Computed properties of MoZr2C2N (P3m1)

This crystal was modelled from HfZr2C2N (P3m1; itself made from ZrC by substitution) by replacing Hf by Mo.

PBEsol: plane-wave DFT (VASP), gave the structure
PET-OMAD-S: machine-learned potential, relaxed for itself

Computing times, on virtual CPUs of a shared server
Method | k-points | One run
PBEsol (VASP) | 12×12×4 | 54 s on 1 CPU
TPSS (VASP) | 12×12×4 | 3.1 min on 1 CPU
PET-OMAD-S | n/a | under 1 s on 1 CPU
One run is the wall time to compute the 6-atom cell from scratch, at fixed geometry with those k-points, plus any analysis of its bands, orbitals and charges, which differs between methods.

A machine-learned potential finds that this structure, once disturbed, distorts and gains at least 17 meV per atom. The formation energy's elemental references include diamond-cubic C. The plasma energy is the unscreened one, from the bands' slopes on the Fermi surface, which was sampled on a fine grid of its own, and not on the k-mesh. It is not the plasmon's energy, which is shifted by transitions between bands. Among metals that have been measured, Drude fits to optical data mostly come within 10% of such values for simple and noble metals. They are up to about 40% lower for transition metals and their compounds, and lower still for strongly correlated ones. The mean over directions is a root mean square. The product ρλ of resistivity and mean free path follows from the Fermi surface alone, which was sampled on a fine grid of its own, and not on the k-mesh. It assumes one mean free path λ for all electrons, and gives neither ρ nor λ by itself. The smaller it is, the less resistivity a thin film's or wire's surfaces add. As a guide to real films it is rough: among metals that have been measured, fits to resistivity against thickness match it for some, and are larger for most, at times tenfold. The mean over directions is a harmonic one, and can be far from the value in any one direction: here the values in the basal plane and along c differ by a factor of up to 1.7.

The crystal is trigonal, P3m1 (No. 156), with a = 3.218 Å, c = 7.765 Å. Its sites are C 1a (0, 0, 0.518), 1c (2/3, 1/3, 0.161); N 1b (1/3, 2/3, 0.826); Zr 1a (0, 0, 0.993), 1b (1/3, 2/3, 0.343); Mo 1c (2/3, 1/3, 0.659).

At 0 K, PET-OMAD-S finds it unstable, with imaginary vibration in a supercell of 24 atoms (down to 200i cm⁻¹).

Formation energy (eV/atom): PBEsol gives −0.862, PET-OMAD-S gives −0.878
Volume per atom (Å³): PBEsol gives 11.61, PET-OMAD-S gives 11.54
Drude plasma energy (mean over directions), in eV: PBEsol gives 3.42
Resistivity times mean free path, ρλ (mean over directions), in 10⁻¹⁶ Ω m²: PBEsol gives 16.6

It has no band gap in PBEsol, and the states at the Fermi level are mainly Mo d and Zr d.